Relaxed structures: MgZn3O4

One point defect at a time was put into MgZn3O4: O vacancy (next to 2 Mg and 2 Zn); Mg vacancy. The perfect cell has 32 atoms. Its lattice was held, and the atoms relaxed.

A neutral O vacancy (next to 2 Mg and 2 Zn) in MgZn3O4 (Amm2), 32-atom cell, relaxed in PBE (VASP):
{"group": "Imm2", "cell": {"a": 7.928, "b": 13.179, "c": 7.903}, "sites": [["Mg", "4d", 0, 0.1278, 0.8152], ["Mg", "4d", 0, 0.3774, 0.8222], ["O", "2a", 0, 0, 0.3151], ["O", "2b", 0, 0.5, 0.3177], ["O", "2b", 0, 0.5, 0.6826], ["O", "4d", 0, 0.2497, 0.3151], ["O", "4d", 0, 0.2528, 0.6836], ["O", "8e", 0.1806, 0.125, 0.9913], ["O", "8e", 0.185, 0.3778, 0.9994], ["Zn", "4c", 0.1637, 0, 0.5212], ["Zn", "4c", 0.1807, 0.5, 0.501], ["Zn", "4d", 0, 0.1244, 0.1793], ["Zn", "4d", 0, 0.3757, 0.1811], ["Zn", "8e", 0.181, 0.2492, 0.4999]]}

A neutral Mg vacancy in MgZn3O4 (Amm2), 32-atom cell, spin-polarized, relaxed in PBE (VASP):
{"group": "Imm2", "cell": {"a": 7.928, "b": 13.179, "c": 7.903}, "sites": [["Mg", "2a", 0, 0, 0.8087], ["Mg", "4d", 0, 0.2523, 0.8213], ["O", "4c", 0.1782, 0, 0.9909], ["O", "4c", 0.205, 0.5, 0.0351], ["O", "4d", 0, 0.1246, 0.3168], ["O", "4d", 0, 0.1287, 0.6842], ["O", "4d", 0, 0.3659, 0.6664], ["O", "4d", 0, 0.3762, 0.3124], ["O", "8e", 0.1815, 0.2486, 0.9974], ["Zn", "2a", 0, 0, 0.1783], ["Zn", "2b", 0, 0.5, 0.1659], ["Zn", "4d", 0, 0.25, 0.1819], ["Zn", "8e", 0.1805, 0.3782, 0.5015], ["Zn", "8e", 0.1806, 0.1276, 0.5036]]}
